Trigonal Ni5Cu4Ge2Sb from first principles

Ni5Cu4Ge2Sb was built from Ni5Cu4Sn2Sb (P3m1; itself made from Ni3Sn by substitution) by replacing Sn by Ge.

Method
Structure relaxed by r2SCAN in the program VASP. Relaxed separately: PBEsol (VASP) and the machine-learned potential MACE-MPA-0.

Computing times, on virtual CPUs of a shared Intel Xeon server
Method | k-points | One run
r2SCAN (VASP) | 9×9×3 | 4 min on 6 CPUs
PBEsol (VASP) | 9×9×3 | 2.5 min on 2 CPUs
MACE-MPA-0 | n/a | under 1 s on 1 CPU
One run is the wall time to compute the 12-atom cell from scratch, at fixed geometry with those k-points, plus any analysis of its bands, orbitals and charges, which differs between methods.

An atom moved by 0.9 Å as the cell relaxed, so its bonds may not be those that it was built with. A machine-learned potential finds that this structure, once disturbed, distorts and gains at least 11 meV per atom. The properties listed below are for a state with no moment on Ni. The density of states is a broadened average over interpolated bands, and can be 20% or more from the value at the Fermi level itself.

Structure
The crystal is trigonal (P3m1). Its primitive cell in extended XYZ format, in Å:
12
Lattice="4.0278 0 0 -2.0139 3.4882 0 0 0 10.5453" pbc="T T T"
Ni 0 2.325 2.54
Ni 0 0 4.653
Ni 2.014 1.163 6.213
Ni 2.014 1.163 8.81
Ni 0 0 7.355
Cu 2.014 1.163 0.837
Cu 0 0 1.698
Cu 0 2.325 5.122
Cu 0 2.325 0.031
Ge 0 0 9.732
Ge 0 2.325 7.444
Sb 2.014 1.163 3.564

Properties
Formation energy (eV/atom): r2SCAN gives −0.040, PBEsol gives −0.102, MACE-MPA-0 gives −0.072
Volume per atom (Å³): r2SCAN gives 12.35, PBEsol gives 12.19, MACE-MPA-0 gives 12.63
Density of states within 0.4 eV of E_F (states/eV per atom): r2SCAN gives 0.47, PBEsol gives 0.50

It has no band gap in r2SCAN, and the states at the Fermi level are mainly Ni d.

Stability
At 0 K, MACE-MPA-0 finds almost no stiffness against one strain.